Computed properties of WMoO4 (P-421m)

This crystal was built from WTiO4 (P-421m; itself made from TiO2 by substitution) by replacing Ti by Hf, then replacing Hf by Mo.

Method
The geometry is from PBE (our DFT code, 420 eV cutoff) under symmetry constraints. Single-point runs followed with rVV10+U (VASP; U = 4 eV on V d, U = 4.38 eV on Mo d). Values from the machine-learned potential MACE-MPA-0 follow a separate relaxation.

Computing times, on virtual CPUs of a shared Intel Xeon (Granite Rapids) server
Method | k-points | One run
PBE (our DFT code) | 7×7×5 | 71 s on 1 CPU
rVV10+U (VASP) | 7×7×5 | not given
r2SCAN+rVV10 (VASP) | 7×7×5 | not given
HSEsol (our DFT code) | 4×4×3 | 3.2 min on 2 CPUs
MACE-MPA-0 | n/a | under 1 s on 1 CPU
One run is the wall time to compute the 12-atom cell from scratch, at fixed geometry with those k-points, plus any analysis of its bands, orbitals and charges, which differs between methods.

The density of states is a broadened average over interpolated bands, and can be 20% or more from the value at the Fermi level itself.

Structure
The crystal is tetragonal (P-421m). Its primitive cell in POSCAR format:
WMoO4
1.0
4.9507 0 0
0 4.9507 0
0 0 5.5407
O Mo W
8 2 2
Direct
0.2042 0.7042 0.1331
0.2958 0.2042 0.8669
0.7042 0.7958 0.8669
0.7958 0.2958 0.1331
0.2234 0.7234 0.6239
0.2766 0.2234 0.3761
0.7234 0.7766 0.3761
0.7766 0.2766 0.6239
0 0.5 0.8569
0.5 0 0.1431
0 0.5 0.3992
0.5 0 0.6008

Properties
Formation energy (eV/atom): PBE gives −1.907
Volume per atom (Å³): PBE gives 11.32, MACE-MPA-0 gives 12.54
Bulk modulus (GPa): MACE-MPA-0 gives 207
Density of states within 0.4 eV of E_F (states/eV per atom): PBE gives 0.28, rVV10+U gives 0.14

It has no band gap in PBE, and the states at the Fermi level are mainly Mo d and W d.

Stability
At 0 K, MACE-MPA-0 finds no imaginary vibration in a supercell of 48 atoms.